Relaxed structures: CF4

Hydrostatic pressure was applied to CF4. The atoms and the lattice relaxed at each pressure.

CF4 (C2/c), relaxed in LDA (GPAW):
{"group": "C2/c", "cell": {"a": 8.014, "b": 3.991, "c": 7.808, "beta": 119.16}, "sites": [["C", "4e", 0, 0.307, 0.25], ["F", "8f", 0.106, 0.1159, 0.2026], ["F", "8f", 0.1118, 0.4986, 0.4011]]}

CF4 (C2/c), relaxed in vdW-DF2 (VASP):
{"group": "C2/c", "cell": {"a": 8.332, "b": 4.194, "c": 8.136, "beta": 119.31}, "sites": [["C", "4e", 0, 0.3098, 0.25], ["F", "8f", 0.1032, 0.123, 0.2013], ["F", "8f", 0.1123, 0.4972, 0.3986]]}

CF4 (C2/c), relaxed in vdW-DF-C09 (SIESTA):
{"group": "C2/c", "cell": {"a": 8.027, "b": 4.103, "c": 7.993, "beta": 119.28}, "sites": [["C", "4e", 0, 0.0659, 0.75], ["F", "8f", 0.0358, 0.2563, 0.9019], ["F", "8f", 0.1535, 0.124, 0.2947]]}

CF4 (C2/c), at 2 GPa, relaxed in r2SCAN+D3(BJ) (our DFT code):
{"group": "C2/c", "cell": {"a": 8.018, "b": 3.978, "c": 7.783, "beta": 118.99}, "sites": [["C", "4e", 0, 0.1979, 0.25], ["F", "8f", 0.1066, 0.3895, 0.2031], ["F", "8f", 0.1108, 0.0057, 0.4016]]}

CF4 (C2/c), at 2 GPa, relaxed in LDA (GPAW):
{"group": "C2/c", "cell": {"a": 7.819, "b": 3.847, "c": 7.507, "beta": 118.62}, "sites": [["C", "4e", 0, 0.203, 0.25], ["F", "8f", 0.1089, 0.4009, 0.2008], ["F", "8f", 0.1131, 0.0044, 0.4061]]}

CF4 (C2/c), at 2 GPa, relaxed in vdW-DF2 (VASP):
{"group": "C2/c", "cell": {"a": 8.099, "b": 4.015, "c": 7.806, "beta": 118.77}, "sites": [["C", "4e", 0, 0.2001, 0.25], ["F", "8f", 0.1073, 0.395, 0.2005], ["F", "8f", 0.113, 0.0047, 0.4042]]}

CF4 (C2/c), at 2 GPa, relaxed in vdW-DF-C09 (SIESTA):
{"group": "C2/c", "cell": {"a": 7.896, "b": 3.921, "c": 7.681, "beta": 119.07}, "sites": [["C", "4e", 0, 0.2001, 0.25], ["F", "8f", 0.1104, 0.3983, 0.2017], ["F", "8f", 0.1147, 0.0013, 0.4069]]}

CF4 (C2/c), at 4 GPa, relaxed in r2SCAN+D3(BJ) (our DFT code):
{"group": "C2/c", "cell": {"a": 7.869, "b": 3.864, "c": 7.55, "beta": 118.54}, "sites": [["C", "4e", 0, 0.2053, 0.25], ["F", "8f", 0.1087, 0.4023, 0.2016], ["F", "8f", 0.1117, 0.0077, 0.4053]]}

CF4 (C2/c), at 4 GPa, relaxed in LDA (GPAW):
{"group": "C2/c", "cell": {"a": 7.699, "b": 3.763, "c": 7.355, "beta": 118.49}, "sites": [["C", "4e", 0, 0.207, 0.25], ["F", "8f", 0.1109, 0.409, 0.2002], ["F", "8f", 0.1141, 0.0042, 0.4091]]}

CF4 (C2/c), at 4 GPa, relaxed in vdW-DF2 (VASP):
{"group": "C2/c", "cell": {"a": 7.967, "b": 3.913, "c": 7.619, "beta": 118.46}, "sites": [["C", "4e", 0, 0.206, 0.25], ["F", "8f", 0.1094, 0.4055, 0.1998], ["F", "8f", 0.1137, 0.0057, 0.4074]]}

CF4 (C2/c), at 4 GPa, relaxed in vdW-DF-C09 (SIESTA):
{"group": "C2/c", "cell": {"a": 7.795, "b": 3.828, "c": 7.479, "beta": 118.53}, "sites": [["C", "4e", 0, 0.2073, 0.25], ["F", "8f", 0.1118, 0.4099, 0.2001], ["F", "8f", 0.115, 0.0041, 0.4098]]}

CF4 (C2/c), at 8 GPa, relaxed in r2SCAN+D3(BJ) (our DFT code):
{"group": "C2/c", "cell": {"a": 7.688, "b": 3.728, "c": 7.286, "beta": 118.12}, "sites": [["C", "4e", 0, 0.2133, 0.25], ["F", "8f", 0.1113, 0.4169, 0.1999], ["F", "8f", 0.1131, 0.009, 0.4099]]}

CF4 (C2/c), at 8 GPa, relaxed in LDA (GPAW):
{"group": "C2/c", "cell": {"a": 7.56, "b": 3.647, "c": 7.126, "beta": 117.97}, "sites": [["C", "4e", 0, 0.2162, 0.25], ["F", "8f", 0.1132, 0.4241, 0.1988], ["F", "8f", 0.1147, 0.0075, 0.4131]]}

CF4 (C2/c), at 8 GPa, relaxed in vdW-DF2 (VASP):
{"group": "C2/c", "cell": {"a": 7.8, "b": 3.786, "c": 7.381, "beta": 118.09}, "sites": [["C", "4e", 0, 0.2134, 0.25], ["F", "8f", 0.112, 0.419, 0.1987], ["F", "8f", 0.1147, 0.007, 0.4115]]}

CF4 (C2/c), at 8 GPa, relaxed in vdW-DF-C09 (SIESTA):
{"group": "C2/c", "cell": {"a": 7.64, "b": 3.704, "c": 7.263, "beta": 118.31}, "sites": [["C", "4e", 0, 0.2129, 0.25], ["F", "8f", 0.1142, 0.4213, 0.1991], ["F", "8f", 0.1162, 0.0036, 0.4139]]}
